Relaxed structures: SnGeS2Se2

One point defect at a time was put into SnGeS2Se2: Se-on-S antisite (next to 3 Ge); Se-on-Ge antisite; Ge interstitial. The perfect cell has 24 atoms. Its lattice was held, and the atoms relaxed.

SnGeS2Se2 (P3m1), relaxed in r2SCAN+D3(BJ):
{"group": "P3m1", "cell": {"a": 3.626, "c": 12.076}, "sites": [["Ge", "1a", 0, 0, 0.9896], ["S", "1b", "1/3", "2/3", 0.8791], ["S", "1c", "2/3", "1/3", 0.6334], ["Se", "1b", "1/3", "2/3", 0.3756], ["Se", "1c", "2/3", "1/3", 0.1113], ["Sn", "1a", 0, 0, 0.511]]}

SnGeS2Se2 (P3m1), relaxed in rVV10:
{"group": "P3m1", "cell": {"a": 3.719, "c": 11.841}, "sites": [["Ge", "1a", 0, 0, 0.9882], ["S", "1b", "1/3", "2/3", 0.8725], ["S", "1c", "2/3", "1/3", 0.6395], ["Se", "1b", "1/3", "2/3", 0.3713], ["Se", "1c", "2/3", "1/3", 0.1161], ["Sn", "1a", 0, 0, 0.5125]]}

A neutral Se-on-S antisite (next to 3 Ge) in SnGeS2Se2 (P3m1), 24-atom cell, relaxed in r2SCAN+D3(BJ):
{"group": "P3m1", "cell": {"a": 7.252, "c": 12.076}, "sites": [["Ge", "1b", "1/3", "2/3", 0.9926], ["Ge", "3d", 0.3365, 0.1683, 0.9913], ["S", "1c", "2/3", "1/3", 0.6326], ["S", "3d", 0.1673, 0.3345, 0.6321], ["S", "3d", 0.5005, 0.001, 0.8813], ["Se", "1a", 0, 0, 0.375], ["Se", "1a", 0, 0, 0.8692], ["Se", "1c", "2/3", "1/3", 0.1141], ["Se", "3d", 0.1666, 0.3332, 0.1135], ["Se", "3d", 0.5004, 0.0007, 0.3744], ["Sn", "1b", "1/3", "2/3", 0.5088], ["Sn", "3d", 0.3336, 0.1668, 0.5101]]}

A neutral Se-on-S antisite (next to 3 Ge) in SnGeS2Se2 (P3m1), 24-atom cell, relaxed in rVV10:
{"group": "P3m1", "cell": {"a": 7.439, "c": 11.841}, "sites": [["Ge", "1b", "1/3", "2/3", 0.9922], ["Ge", "3d", 0.3373, 0.1686, 0.9897], ["S", "1c", "2/3", "1/3", 0.6389], ["S", "3d", 0.1676, 0.3351, 0.638], ["S", "3d", 0.5008, 0.0015, 0.875], ["Se", "1a", 0, 0, 0.3708], ["Se", "1a", 0, 0, 0.8617], ["Se", "1c", "2/3", "1/3", 0.1187], ["Se", "3d", 0.1666, 0.3332, 0.1184], ["Se", "3d", 0.5007, 0.0013, 0.3699], ["Sn", "1b", "1/3", "2/3", 0.5094], ["Sn", "3d", 0.3337, 0.1668, 0.5117]]}

A neutral Se-on-Ge antisite in SnGeS2Se2 (P3m1), 24-atom cell, relaxed in r2SCAN+D3(BJ):
{"group": "P3m1", "cell": {"a": 7.252, "c": 12.076}, "sites": [["Ge", "3d", 0.007, 0.5035, 0.9866], ["S", "1b", "1/3", "2/3", 0.6324], ["S", "1c", "2/3", "1/3", 0.8798], ["S", "3d", 0.175, 0.3501, 0.8771], ["S", "3d", 0.3335, 0.1668, 0.633], ["Se", "1a", 0, 0, 0.9982], ["Se", "1b", "1/3", "2/3", 0.1132], ["Se", "1c", "2/3", "1/3", 0.3752], ["Se", "3d", 0.1665, 0.333, 0.3751], ["Se", "3d", 0.343, 0.1715, 0.1147], ["Sn", "1a", 0, 0, 0.5107], ["Sn", "3d", 0.0003, 0.5002, 0.5104]]}

A neutral Se-on-Ge antisite in SnGeS2Se2 (P3m1), 24-atom cell, relaxed in rVV10:
{"group": "P3m1", "cell": {"a": 7.439, "c": 11.841}, "sites": [["Ge", "3d", 0.3414, 0.1707, 0.9844], ["S", "1a", 0, 0, 0.8732], ["S", "1c", "2/3", "1/3", 0.638], ["S", "3d", 0.1665, 0.333, 0.6389], ["S", "3d", 0.5077, 0.0154, 0.8709], ["Se", "1a", 0, 0, 0.3706], ["Se", "1b", "1/3", "2/3", 0.9997], ["Se", "1c", "2/3", "1/3", 0.1176], ["Se", "3d", 0.0006, 0.5003, 0.3705], ["Se", "3d", 0.162, 0.324, 0.1201], ["Sn", "1b", "1/3", "2/3", 0.5122], ["Sn", "3d", 0.3339, 0.167, 0.5116]]}

A neutral Ge interstitial in SnGeS2Se2 (P3m1), 24-atom cell, relaxed in r2SCAN+D3(BJ):
{"group": "P3m1", "cell": {"a": 7.252, "c": 12.076}, "sites": [["Ge", "1c", "2/3", "1/3", 0.0918], ["Ge", "1c", "2/3", "1/3", 0.8985], ["Ge", "3d", 0.1678, 0.3356, 0.9883], ["S", "1a", 0, 0, 0.6311], ["S", "1b", "1/3", "2/3", 0.877], ["S", "3d", 0.32, 0.16, 0.8586], ["S", "3d", 0.5003, 0.0007, 0.632], ["Se", "1a", 0, 0, 0.1108], ["Se", "1b", "1/3", "2/3", 0.3774], ["Se", "3d", 0.0276, 0.5138, 0.134], ["Se", "3d", 0.3318, 0.1659, 0.3743], ["Sn", "1c", "2/3", "1/3", 0.5084], ["Sn", "3d", 0.1665, 0.333, 0.5104]]}

A neutral Ge interstitial in SnGeS2Se2 (P3m1), 24-atom cell, relaxed in rVV10:
{"group": "P3m1", "cell": {"a": 7.439, "c": 11.841}, "sites": [["Ge", "1c", "2/3", "1/3", 0.0969], ["Ge", "1c", "2/3", "1/3", 0.8951], ["Ge", "3d", 0.1679, 0.3358, 0.9865], ["S", "1a", 0, 0, 0.6369], ["S", "1b", "1/3", "2/3", 0.8698], ["S", "3d", 0.322, 0.161, 0.8511], ["S", "3d", 0.5, 0, 0.6375], ["Se", "1a", 0, 0, 0.1151], ["Se", "1b", "1/3", "2/3", 0.3743], ["Se", "3d", 0.0282, 0.5141, 0.1407], ["Se", "3d", 0.3296, 0.1648, 0.3693], ["Sn", "1c", "2/3", "1/3", 0.5082], ["Sn", "3d", 0.1665, 0.3329, 0.5121]]}
